Relaxed structures: Sc4AlInN6

In Sc4AlInN6, every Al atom was replaced by Ga or Y. Each began in the structure of Sc4AlInN6, and the atoms and the lattice relaxed within its symmetry.

Sc4InGaN6 (C2/m), relaxed in PBEsol (VASP):
{"group": "C2/m", "cell": {"a": 5.491, "b": 9.427, "c": 5.487, "beta": 109.29}, "sites": [["Ga", "2a", 0, 0, 0], ["In", "2d", 0, 0.5, 0.5], ["N", "4i", 0.2372, 0, 0.7619], ["N", "8j", 0.2438, 0.1698, 0.2458], ["Sc", "4g", 0, 0.333, 0], ["Sc", "4h", 0, 0.1658, 0.5]]}

Sc4YInN6 (C2/m), relaxed in PBEsol (VASP):
{"group": "C2/m", "cell": {"a": 5.586, "b": 9.758, "c": 5.582, "beta": 109.34}, "sites": [["In", "2d", 0, 0.5, 0.5], ["N", "4i", 0.2483, 0.5, 0.2493], ["N", "8j", 0.2467, 0.1778, 0.2491], ["Sc", "4g", 0, 0.3322, 0], ["Sc", "4h", 0, 0.1696, 0.5], ["Y", "2a", 0, 0, 0]]}
